Crystal record: Y8CoIr3Pd2 (Pm)

This crystal was derived from Y4Ir2Pd (R-3m) by replacing 25% of the Ir by Co in an ordered pattern.

The geometry is from r2SCAN (500 eV cutoff) under symmetry constraints. Values from the hybrid HSE06, PBEsol and the machine-learned potential PET-OMat-S follow a separate relaxation.

Computing times, on virtual CPUs of a shared AMD EPYC server
Method | k-points | One run
r2SCAN | 7×4×4 | 3.2 min on 1 CPU
PBEsol | 7×4×4 | 2 min on 1 CPU
r2SCAN (second run) | 7×4×4 | 3.6 min on 4 CPUs
HISS | 7×4×4 | 2.2 min on 8 CPUs
HSE06 | 7×4×4 | 1.7 min on 8 CPUs
PET-OMat-S | n/a | under 1 s on 1 CPU
One run is the wall time to compute the 14-atom cell from scratch, at fixed geometry with those k-points, plus any analysis of its bands, orbitals and charges, which differs between methods.

The properties listed below are for a state with no moment on Co. HSE06 tends to make a metal's bands too wide and its moments too large, so a GGA is often nearer to measurement. The density of states is a broadened average over interpolated bands, and can be 20% or more from the value at the Fermi level itself.

The crystal is monoclinic (Pm). Its primitive cell in extended XYZ format, in Å:
14
Lattice="-4.8142 0 0 0 -2.7808 7.8636 0 8.3396 -0.001" pbc="T T T"
Y 0 0.005 3.024
Y -2.407 4.167 3.001
Y -2.407 1.371 4.876
Y 0 5.574 4.876
Y -2.407 6.957 1.039
Y 0 2.776 1.03
Y 0 2.755 6.801
Y -2.407 -1.371 6.8
Pd 0 -2.767 7.853
Pd -2.407 1.377 7.847
Co 0 -0.004 5.934
Ir -2.407 4.167 5.905
Ir -2.407 1.389 1.962
Ir 0 5.564 1.954

At 0 K, PET-OMat-S finds no imaginary vibration in a supercell of 28 atoms.

Property | r2SCAN | HSE06 | PBEsol | PET-OMat-S
Formation energy (eV/atom) | −0.726 | −0.753 | −0.659 | −0.703
Volume per atom (Å³) | 22.55 | 22.50 | 21.89 | 22.82
Bulk modulus (GPa) | n/a | n/a | n/a | 87
Density of states within 0.4 eV of E_F (states/eV per atom) | 0.51 | 0.43 | 0.55 | n/a

It has no band gap in r2SCAN. It has none in HISS or HSE06 either.